Computed properties of MoTiSi3C5 (P3m1)

MoTiSi3C5 was built from WTiSi3C5 (P3m1; itself made from SiC by substitution) by replacing W by Mo.

How was it computed?
The geometry is from r2SCAN (our DFT code, 500 eV cutoff) under symmetry constraints. Values from PBEsol (our DFT code), the machine-learned potential PET-OMat-S and LAK (VASP) follow a separate relaxation.

Computing times, on virtual CPUs of a shared AMD EPYC server
Method | k-points | One run
r2SCAN (our DFT code) | 11×11×2 | 31 s on 1 CPU
r2SCAN (GPAW) | 11×11×2 | not given
PBEsol (our DFT code) | 11×11×2 | 29 s on 1 CPU
OFR2 (VASP) | 11×11×2 | not given
LAK (VASP) | 11×11×2 | not given
HISS (our DFT code) | 6×6×1 | 48 s on 1 CPU
HSE06 (VASP) | 6×6×1 | not given
PET-OMat-S | n/a | under 1 s on 1 CPU
PBEsol+DMFT (w2dynamics) | 14×14×4 | not given
One run is the wall time to compute the 10-atom cell from scratch, at fixed geometry with those k-points, plus any analysis of its bands, orbitals and charges, which differs between methods. DMFT's k-points and times are for primitive cells, which can have fewer atoms, and one run covers its bands and all the iterations of its loop.

The formation energy's elemental references include diamond-cubic C. The density of states is a broadened average over interpolated bands, and can be 20% or more from the value at the Fermi level itself.

What does the calculation predict?
Method | Formation energy (eV/atom) | Volume per atom (Å³) | Bulk modulus (GPa) | Density of states at E_F (states/eV per atom)
r2SCAN | −0.049 | 11.41 | n/a | 0.30
PBEsol | 0.049 | 11.30 | n/a | 0.33
PET-OMat-S | 0.033 | 11.53 | 186 | n/a
LAK | 0.008 | 11.62 | n/a | 0.29

It has no band gap in r2SCAN, and the states at the Fermi level are mainly Mo d and Ti d. Dynamical mean-field theory (PBEsol+DMFT in w2dynamics; U = 3.2 eV and J = 0.53 eV on Mo d; U = 3.7 eV and J = 0.57 eV on Ti d) describes the paramagnet at 600 K. Such results depend on U and J. The paramagnet is a Fermi liquid. It has a mass enhancement of 1.1 and no large unscreened d moment.

What is known of its stability?
At 0 K, PBEsol finds a vibration that is very soft or unstable.

Where are the atoms?
{"space_group": "P3m1 (No. 156)", "abc_angstrom": [3.134, 3.134, 13.411], "angles": [90, 90, 120], "sites": [["C", "1a", 0, 0, 0.9397], ["C", "1c", 0.6667, 0.3333, 0.3507], ["C", "1b", 0.3333, 0.6667, 0.1639], ["C", "1a", 0, 0, 0.5368], ["C", "1b", 0.3333, 0.6667, 0.7551], ["Si", "1a", 0, 0, 0.3961], ["Si", "1a", 0, 0, 0.7959], ["Si", "1c", 0.6667, 0.3333, 0.2081], ["Ti", "1b", 0.3333, 0.6667, 0.5971], ["Mo", "1b", 0.3333, 0.6667, 0.0066]]}